Relaxed structures: Ga4P3As

In Ga4P3As, one Ga atom in 16 (next to 2 As and 2 P) was replaced by Al or Zn. All runs used one cell of 32 atoms, in which the atoms and the lattice relaxed.

Ga4P3As (P-4m2), relaxed in LDA (VASP):
{"group": "P-4m2", "cell": {"a": 3.855, "c": 10.88}, "sites": [["As", "1b", 0.5, 0.5, 0], ["Ga", "2g", 0, 0.5, 0.3773], ["Ga", "2g", 0, 0.5, 0.8681], ["P", "1c", 0.5, 0.5, 0.5], ["P", "2e", 0, 0, 0.2545]]}

Al substituting for Ga (next to 2 As and 2 P) in Ga4P3As (P-4m2), 1 in 16, relaxed in LDA (VASP):
32
Lattice="0 7.7149 0 -7.7141 0 0 3.8571 3.8575 10.89" pbc="T T T"
As -5.787 1.929 0
As -1.927 1.929 0
As -5.786 5.786 0.006
As -1.928 5.786 0.006
Ga -5.789 3.856 1.439
Ga -1.925 3.856 1.439
Ga -5.789 7.717 1.439
Ga -1.925 7.717 1.439
P -3.857 3.856 2.769
P 0 3.855 2.776
P -3.857 7.716 2.769
P 0 7.718 2.776
Ga -3.857 1.929 4.108
Ga 0 1.929 4.115
Ga -3.857 5.786 4.102
Ga 0 5.786 4.11
P -5.784 1.929 5.447
P -1.93 1.929 5.447
P -5.782 5.786 5.44
P -1.932 5.786 5.44
Ga -1.932 3.861 6.778
Ga 1.932 3.861 6.778
Ga -1.932 7.712 6.778
Ga 1.932 7.712 6.778
P -3.857 3.857 8.121
P 0 3.866 8.111
P -3.857 7.716 8.121
P 0 7.707 8.111
Al 0 9.644 9.45
Ga -3.857 5.786 9.454
Ga 0 5.786 9.455
Ga -3.857 9.644 9.46

Zn substituting for Ga (next to 2 As and 2 P) in Ga4P3As (P-4m2), 1 in 16, relaxed in LDA (VASP):
32
Lattice="0 7.695 0 -7.6498 0 0 3.8249 3.8475 10.9552" pbc="T T T"
As -5.7 5.771 0.005
As -1.95 5.771 0.005
Ga -5.746 3.853 1.442
Ga -1.904 3.853 1.442
Ga -5.746 7.689 1.442
Ga -1.904 7.689 1.442
P -3.825 3.839 2.783
P 0 3.838 2.803
P -3.825 7.703 2.783
P 0 7.704 2.803
Ga -3.825 1.924 4.141
Ga -3.825 5.771 4.113
Ga 0 5.771 4.136
Ga 0 1.924 4.156
P -5.726 5.771 5.467
P -1.924 5.771 5.467
P -1.917 9.619 5.496
P 1.917 9.619 5.496
Ga -1.899 3.859 6.827
Ga 1.899 3.859 6.827
Ga -1.899 7.683 6.827
Ga 1.899 7.683 6.827
P -3.825 3.847 8.174
P 0 3.841 8.174
P -3.825 7.695 8.174
P 0 7.701 8.174
Zn 0 9.619 9.447
Ga -3.825 5.771 9.514
Ga 0 5.771 9.475
Ga -3.825 9.619 9.518
As -1.903 5.771 10.952
As 1.903 5.771 10.952
